Relaxed structures: Hf4SeS3Te4

One point defect at a time was put into a sheet of Hf4SeS3Te4: Se-on-Te antisite (site 1 of 2); Te vacancy (site 2 of 2). The perfect cell has 36 atoms. Its lattice was held, and the atoms relaxed.

A neutral Se-on-Te antisite (site 1 of 2) in a sheet of Hf4SeS3Te4, 36-atom cell, relaxed in PBEsol (VASP):
36
Lattice="0 12.9839 0 -11.2444 -6.4919 0 0 0 16.4245" pbc="T T F"
Te -7.488 -4.322 6.531
Te -9.395 -1.085 6.522
Te -5.622 -1.093 6.534
Te -1.874 -1.078 6.516
Te -7.505 2.17 6.531
Te -3.732 2.194 6.539
Te -0.017 2.194 6.539
Te -9.371 5.399 6.534
Te -5.597 5.407 6.522
Te -3.737 8.643 6.539
Te -0.011 8.643 6.539
Se -1.874 5.399 6.843
Hf -9.371 -5.406 8.417
Hf -7.518 -2.156 8.423
Hf -9.376 1.055 8.425
Hf -5.622 1.086 8.417
Hf -1.874 1.062 8.427
Hf -7.474 4.336 8.423
Hf -3.732 4.356 8.433
Hf -0.016 4.356 8.433
Hf -5.617 7.547 8.425
Hf -1.874 7.536 8.432
Hf -3.728 10.828 8.423
Hf -0.02 10.828 8.423
S -9.378 -3.248 9.71
S -11.23 0.013 9.747
S -7.488 0.004 9.708
S -3.755 0.001 9.709
S -5.614 3.243 9.71
S -11.237 6.493 9.709
S -7.504 6.496 9.708
S -3.762 6.505 9.747
S -1.874 9.724 9.711
Se -5.626 -3.243 9.911
Se -9.367 3.249 9.911
Se -1.874 3.224 9.948

A neutral Te vacancy (site 2 of 2) in a sheet of Hf4SeS3Te4, 36-atom cell, relaxed in PBEsol (VASP):
35
Lattice="0 12.9839 0 -11.2444 -6.4919 0 0 0 16.4245" pbc="T T F"
Te -1.874 -1.082 6.435
Te -5.622 5.41 6.435
Te -3.798 2.135 6.51
Te -9.37 5.467 6.51
Te -3.699 8.627 6.51
Te -7.484 -4.233 6.572
Te -5.698 -1.14 6.572
Te -11.156 2.127 6.572
Te -7.584 2.127 6.572
Te -0.012 2.259 6.572
Te -1.798 5.352 6.572
Hf -9.37 -5.376 8.412
Hf -1.944 0.997 8.385
Hf -5.652 1.065 8.412
Hf -3.856 4.31 8.385
Hf -7.457 4.431 8.385
Hf -5.553 7.489 8.385
Hf -1.844 7.557 8.412
Hf -3.64 10.802 8.385
Hf -0.039 10.923 8.385
Hf -7.257 -2.302 8.604
Hf -9.37 1.358 8.604
Hf -0.239 4.19 8.604
S -9.37 -3.146 9.645
S -11.158 -0.05 9.645
S -7.583 -0.05 9.645
S -3.778 -0.018 9.712
S -0.001 0.035 9.712
S -5.653 3.229 9.712
S -7.495 6.527 9.712
S -3.718 6.474 9.712
S -1.843 9.721 9.712
Se -2.022 3.161 10.032
Se -9.37 3.417 10.032
Se -5.474 9.652 10.032
